Computed properties of HfTiGe4 (Amm2)

The starting structure is a calculated one, made by putting other elements into a structure from the Materials Project or the Crystallography Open Database and relaxing it with the learned potential PET-OMat.

We optimised the atoms and lattice with plane-wave PBEsol in GPAW, keeping the symmetry. For comparison we relaxed it with the machine-learned potential PET-MAD-S 1.6.

Computing times, on virtual CPUs of a shared Intel Xeon server
Method | k-points | One run
PBEsol (GPAW) | 10×10×10 | 3.2 min on 4 CPUs
r2SCAN (VASP) | 10×10×10 | not given
PET-MAD-S 1.6 | n/a | under 1 s on 1 CPU
One run is the wall time to compute the 6-atom cell from scratch, at fixed geometry with those k-points, plus any analysis of its bands, orbitals and charges, which differs between methods.

The density of states is a broadened average over interpolated bands, and can be 20% or more from the value at the Fermi level itself.

The crystal is orthorhombic (Amm2). Its primitive cell in extended XYZ format, in Å:
6
Lattice="0 -3.7186 0 3.7173 0 0 0 1.8593 7.2148" pbc="T T T"
Ti 1.859 -1.859 4.18
Ge 0 -1.859 2.131
Ge 0 0 4.708
Ge 1.859 0 6.5
Ge 1.859 0 2.136
Hf 0 -1.859 7.196

Method | Formation energy (eV/atom) | Volume per atom (Å³) | Bulk modulus (GPa) | Density of states at E_F (states/eV per atom)
PBEsol | −0.533 | 16.62 | n/a | 0.33
PET-MAD-S 1.6 | −0.436 | 16.85 | 106 | n/a

It has no band gap in PBEsol.

At 0 K, PET-MAD-S 1.6 finds no imaginary vibration in a supercell of 24 atoms.